Mg4PdPt2 (R-3m)

This crystal was modelled from Mg4PdAu2 (R-3m) by replacing Au by Zn, then replacing Zn by Pt.

Method
The geometry is from r2SCAN (our DFT code, 500 eV cutoff) under symmetry constraints. Values from the hybrid HSE06 (our DFT code), PBEsol (our DFT code) and the machine-learned potential MACE-MPA-0 follow a separate relaxation.

Computing times, on virtual CPUs of a shared AMD EPYC server
Method | k-points | One run
r2SCAN (our DFT code) | 9×9×9 | 51 s on 1 CPU
PBEsol (our DFT code) | 9×9×9 | 37 s on 1 CPU
MS2 (VASP) | 9×9×9 | not given
HSE06 (our DFT code) | 7×7×7 | 35 s on 6 CPUs
HISS (our DFT code) | 7×7×7 | 38 s on 6 CPUs
MACE-MPA-0 | n/a | under 1 s on 1 CPU
One run is the wall time to compute the 7-atom cell from scratch, at fixed geometry with those k-points, plus any analysis of its bands, orbitals and charges, which differs between methods.

HSE06 tends to make a metal's bands too wide and its moments too large, so a GGA is often nearer to measurement. The density of states is a broadened average over interpolated bands, and can be 20% or more from the value at the Fermi level itself.

Structure
{"space_group": "R-3m (No. 166, hexagonal axes)", "abc_angstrom": [4.452, 4.452, 21.374], "angles": [90, 90, 120], "sites": [["Mg", "6c", 0, 0, 0.1286], ["Mg", "6c", 0, 0, 0.3812], ["Pd", "3a", 0, 0, 0], ["Pt", "6c", 0, 0, 0.2539]]}

Properties
Property | r2SCAN | HSE06 | PBEsol | MACE-MPA-0
Formation energy (eV/atom) | −0.769 | −0.839 | −0.689 | −0.747
Volume per atom (Å³) | 17.47 | 17.57 | 17.32 | 17.91
Bulk modulus (GPa) | 96 | 92 | 95 | 81
Density of states at E_F (states/eV per atom) | 0.30 | 0.27 | 0.32 | n/a
Shear modulus (GPa) | 40 | 37 | 38 | 37
Debye temperature from elasticity (K) | 286 | 274 | 280 | 275
Highest phonon at Γ (cm⁻¹) | n/a | 303 | 309 | 278

It has no band gap in r2SCAN. It has none in HSE06 or HISS either.

Stability
At 0 K, PBEsol finds no imaginary vibration at the zone centre.